Relaxed structures: LaRhZn11

One point defect at a time was put into LaRhZn11: Zn vacancy (next to 2 Rh and 8 Zn); H interstitial. The perfect cell has 26 atoms. Its lattice was held, and the atoms relaxed.

LaRhZn11 (P-1), relaxed in r2SCAN:
{"group": "P-1", "cell": {"a": 5.075, "b": 6.827, "c": 6.84, "alpha": 82.17, "beta": 68.51, "gamma": 68.18}, "sites": [["La", "1a", 0, 0, 0], ["Rh", "1b", 0, 0, 0.5], ["Zn", "1c", 0, 0.5, 0], ["Zn", "1e", 0.5, 0.5, 0], ["Zn", "1f", 0.5, 0, 0.5], ["Zn", "2i", 0.0159, 0.6482, 0.3591], ["Zn", "2i", 0.2706, 0.2279, 0.2284], ["Zn", "2i", 0.3348, 0.6476, 0.6408], ["Zn", "2i", 0.4984, 0.7724, 0.2283]]}

LaRhZn11 (P-1), relaxed in PBEsol:
{"group": "P-1", "cell": {"a": 5.05, "b": 6.783, "c": 6.791, "alpha": 82.13, "beta": 68.4, "gamma": 68.15}, "sites": [["La", "1a", 0, 0, 0], ["Rh", "1b", 0, 0, 0.5], ["Zn", "1c", 0, 0.5, 0], ["Zn", "1e", 0.5, 0.5, 0], ["Zn", "1f", 0.5, 0, 0.5], ["Zn", "2i", 0.0162, 0.6485, 0.3585], ["Zn", "2i", 0.2737, 0.2252, 0.2254], ["Zn", "2i", 0.3363, 0.649, 0.6416], ["Zn", "2i", 0.4989, 0.7745, 0.2255]]}

LaRhZn11 (P-1), relaxed in r2SCAN+D3(BJ):
{"group": "P-1", "cell": {"a": 5.037, "b": 6.779, "c": 6.784, "alpha": 82.19, "beta": 68.54, "gamma": 68.19}, "sites": [["La", "1a", 0, 0, 0], ["Rh", "1b", 0, 0, 0.5], ["Zn", "1c", 0, 0.5, 0], ["Zn", "1e", 0.5, 0.5, 0], ["Zn", "1f", 0.5, 0, 0.5], ["Zn", "2i", 0.0168, 0.6471, 0.3587], ["Zn", "2i", 0.2725, 0.2269, 0.227], ["Zn", "2i", 0.3374, 0.6476, 0.6414], ["Zn", "2i", 0.4995, 0.7728, 0.2271]]}

A neutral Zn vacancy (next to 2 Rh and 8 Zn) in LaRhZn11 (P-1), 26-atom cell, relaxed in r2SCAN:
25
Lattice="2.5373 -6.3376 0.0063 2.5524 0 6.3711 -7.5969 0 6.3458" pbc="T T T"
Zn 1.269 -3.169 0.003
La 0 0 0
Zn 2.456 -4.12 2.295
Zn -0.087 -2.195 2.288
Rh 1.267 -6.322 3.117
Zn -3.798 0 3.173
Zn 0.118 -4.095 4.076
Zn -2.397 -2.226 4.066
Zn 2.61 -4.971 4.802
Zn 0.061 -1.367 4.8
Zn -2.523 -4.86 4.908
Zn -5.044 -1.48 4.902
Zn 1.284 -3.167 6.307
Zn -3.791 -3.17 6.416
Zn -1.254 -3.169 6.362
La -2.522 0 6.358
Zn 2.537 -4.857 7.822
Zn 0.016 -1.478 7.815
Zn -2.568 -4.971 7.923
Zn -5.117 -1.366 7.921
Zn -2.625 -2.243 8.647
Zn -0.11 -4.112 8.657
Rh -3.774 -0.015 9.606
Zn -2.42 -4.143 10.435
Zn -4.963 -2.217 10.429

A neutral Zn vacancy (next to 2 Rh and 8 Zn) in LaRhZn11 (P-1), 26-atom cell, relaxed in PBEsol:
25
Lattice="2.5248 -6.296 0.0052 2.5371 0 6.319 -7.562 0 6.2983" pbc="T T T"
Zn 1.262 -3.148 0.003
La 0 0 0
Zn 2.466 -4.109 2.276
Zn -0.065 -2.171 2.268
Rh 1.265 -6.283 3.094
Zn -3.781 0 3.149
Zn 0.114 -4.079 4.044
Zn -2.39 -2.205 4.039
Zn 2.602 -4.95 4.784
Zn 0.065 -1.35 4.78
Zn -2.516 -4.845 4.89
Zn -5.024 -1.449 4.886
Zn 1.275 -3.151 6.259
Zn -1.25 -3.148 6.311
La -2.512 0 6.309
Zn -3.775 -3.145 6.363
Zn 2.524 -4.847 7.736
Zn 0.016 -1.451 7.733
Zn -2.565 -4.945 7.842
Zn -5.102 -1.346 7.838
Zn -0.11 -4.091 8.584
Zn -2.614 -2.217 8.578
Rh -3.765 -0.013 9.529
Zn -4.966 -2.187 10.346
Zn -2.435 -4.125 10.354

A neutral H interstitial in LaRhZn11 (P-1), 26-atom cell, relaxed in r2SCAN:
27
Lattice="2.5373 -6.3376 0.0063 2.5524 0 6.3711 -7.5969 0 6.3458" pbc="T T T"
Zn 2.439 -4.081 2.247
Zn -0.041 -2.206 2.261
Zn -3.776 -0.029 3.193
Rh -1.244 0 3.179
Zn 0.09 -4.132 4.103
Zn -2.39 -2.257 4.117
Zn 2.561 -4.802 4.831
Zn -2.512 -4.937 4.944
Zn 0.037 -1.494 4.858
Zn -5.061 -1.428 4.915
Zn -6.319 -3.147 6.339
La 5.01 -6.327 6.367
Zn -3.774 -3.169 6.355
Zn -1.228 -3.191 6.372
Zn 1.301 -3.169 6.368
La -2.408 -0.011 6.368
H 0.032 0 6.365
Zn -2.486 -4.909 7.795
Zn -5.035 -1.4 7.766
Zn 2.565 -4.844 7.877
Zn 0.041 -1.536 7.905
Zn -2.637 -2.241 8.647
Zn -0.034 -4.147 8.675
Zn -3.771 -6.309 9.518
Rh -3.766 0 9.538
Zn -2.359 -4.097 10.434
Zn -4.961 -2.19 10.406

A neutral H interstitial in LaRhZn11 (P-1), 26-atom cell, relaxed in PBEsol:
27
Lattice="2.5248 -6.296 0.0052 2.5371 0 6.319 -7.562 0 6.2983" pbc="T T T"
Zn 2.443 -4.063 2.226
Zn -0.04 -2.19 2.24
Zn -3.76 -0.023 3.167
Rh -1.239 0 3.154
Zn 0.086 -4.106 4.074
Zn -2.397 -2.233 4.087
Zn 2.55 -4.782 4.806
Zn 0.034 -1.481 4.827
Zn -2.504 -4.918 4.922
Zn -5.035 -1.402 4.896
La 4.982 -6.288 6.315
Zn -1.227 -3.169 6.319
Zn -6.289 -3.127 6.293
Zn -3.758 -3.148 6.306
Zn 1.292 -3.148 6.316
La -2.398 -0.008 6.317
H 0.029 0 6.314
Zn -2.48 -4.894 7.716
Zn -5.012 -1.378 7.69
Zn 2.549 -4.815 7.805
Zn 0.034 -1.514 7.827
Zn -0.042 -4.118 8.601
Zn -2.616 -2.22 8.574
Zn -3.756 -6.273 9.445
Rh -3.752 0 9.463
Zn -4.937 -2.178 10.33
Zn -2.363 -4.076 10.357

A neutral H interstitial in LaRhZn11 (P-1), 26-atom cell, relaxed in r2SCAN+D3(BJ):
27
Lattice="2.5183 -6.2937 0.0075 2.5363 0 6.3218 -7.537 0 6.292" pbc="T T T"
Zn 2.432 -4.051 2.23
Zn -0.035 -2.196 2.242
Zn -3.747 -0.026 3.164
Rh -1.233 0 3.153
Zn 0.087 -4.098 4.072
Zn -2.38 -2.243 4.084
Zn 2.548 -4.774 4.803
Zn 0.041 -1.482 4.826
Zn -2.488 -4.904 4.909
Zn -5.015 -1.414 4.881
La 4.982 -6.284 6.32
Zn -1.217 -3.167 6.321
Zn -6.268 -3.126 6.285
Zn -3.743 -3.147 6.303
Zn 1.294 -3.147 6.318
La -2.394 -0.01 6.316
H 0.035 0 6.314
Zn -2.47 -4.879 7.725
Zn -4.997 -1.389 7.697
Zn 2.547 -4.812 7.81
Zn 0.04 -1.52 7.833
Zn -0.027 -4.112 8.602
Zn -2.604 -2.228 8.574
Zn -3.738 -6.267 9.442
Rh -3.734 0 9.46
Zn -4.922 -2.182 10.325
Zn -2.345 -4.065 10.354
